CaPb2TeO6 (Fm-3m)

CaPb2TeO6 was derived from MgPb2TeO6 (Fm-3m) by replacing Mg by Ca.

How was it computed?
Structure relaxed by PBE in the program VASP. Also run on that structure: LAK (VASP). Relaxed separately: the machine-learned potential SevenNet-l3i5.

Computing times, on virtual CPUs of a shared server
Method | k-points | One run
PBE (VASP) | 7×7×7 | 2.3 min on 1 CPU
LAK (VASP) | 7×7×7 | 7.8 min on 2 CPUs
SevenNet-l3i5 | n/a | 1.3 s on 1 CPU
One run is the wall time to compute the 10-atom cell from scratch, at fixed geometry with those k-points, plus any analysis of its bands, orbitals and charges, which differs between methods.

A machine-learned potential finds that this structure, once disturbed, distorts and gains at least 55 meV per atom. Spin-orbit coupling is left out of the properties listed below, though the crystal holds Pb and Te.

Where are the atoms?
data_CaPb2TeO6
_symmetry_space_group_name_H-M 'Fm-3m'
_symmetry_Int_Tables_number 225
_cell_length_a 8.38
_cell_length_b 8.38
_cell_length_c 8.38
_cell_angle_alpha 90
_cell_angle_beta 90
_cell_angle_gamma 90
loop_
_atom_site_label
_atom_site_fract_x
_atom_site_fract_y
_atom_site_fract_z
O1 0 0 0.2686
Ca1 0 0 0
Te1 0 0 0.5
Pb1 0.25 0.25 0.25

Ca has 6 O at 2.25 Å; Te has 6 O at 1.94 Å.

What is known of its stability?
At 0 K, PBE finds it unstable, with imaginary vibration at the zone centre (down to 166i cm⁻¹).

What does the calculation predict?
Property | Method and value
Band gap (eV) | PBE gives 2.46, LAK gives 3.11
Formation energy (eV/atom) | PBE gives −1.528
Volume per atom (Å³) | PBE gives 14.71, SevenNet-l3i5 gives 14.74
Harmonic-mean electron mass (m_e) | PBE gives 0.346
Highest TO phonon at Γ (cm⁻¹) | PBE gives 749, SevenNet-l3i5 gives 738

In PBE the gap is direct; the valence edge is mainly O p; the conduction edge is mainly Pb p.